Relaxed structures: Ca3BN3

One point defect at a time was put into Ca3BN3: N vacancy (5-fold site); Ca vacancy (6-fold site). The perfect cell has 28 atoms. Its lattice was held, and the atoms relaxed.

A neutral N vacancy (5-fold site) in Ca3BN3 (P4/mmm), 28-atom cell, spin-polarized, relaxed in PBE (VASP):
{"group": "I4mm", "cell": {"a": 7.142, "c": 16.337}, "sites": [["B", "2a", 0, 0, 0.2462], ["B", "2a", 0, 0, 0.7497], ["B", "4b", 0, 0.5, 0.2505], ["Ca", "2a", 0, 0, 0.0011], ["Ca", "2a", 0, 0, 0.5092], ["Ca", "4b", 0, 0.5, 0.4991], ["Ca", "8c", 0.2456, 0.2456, 0.8599], ["Ca", "8c", 0.2478, 0.2478, 0.1401], ["N", "2a", 0, 0, 0.1636], ["N", "2a", 0, 0, 0.6671], ["N", "2a", 0, 0, 0.8328], ["N", "4b", 0, 0.5, 0.1675], ["N", "4b", 0, 0.5, 0.3338], ["N", "8c", 0.2482, 0.2482, 0.499]]}

A neutral Ca vacancy (6-fold site) in Ca3BN3 (P4/mmm), 28-atom cell, spin-polarized, relaxed in PBE (VASP):
{"group": "I4/mmm", "cell": {"a": 7.142, "c": 16.337}, "sites": [["B", "4d", 0, 0.5, 0.25], ["B", "4e", 0, 0, 0.2606], ["Ca", "2b", 0, 0, 0.5], ["Ca", "4c", 0, 0.5, 0], ["Ca", "16m", 0.2437, 0.2437, 0.1378], ["N", "4e", 0, 0, 0.178], ["N", "4e", 0, 0, 0.3432], ["N", "8g", 0, 0.5, 0.167], ["N", "8h", 0.2358, 0.2358, 0.5]]}
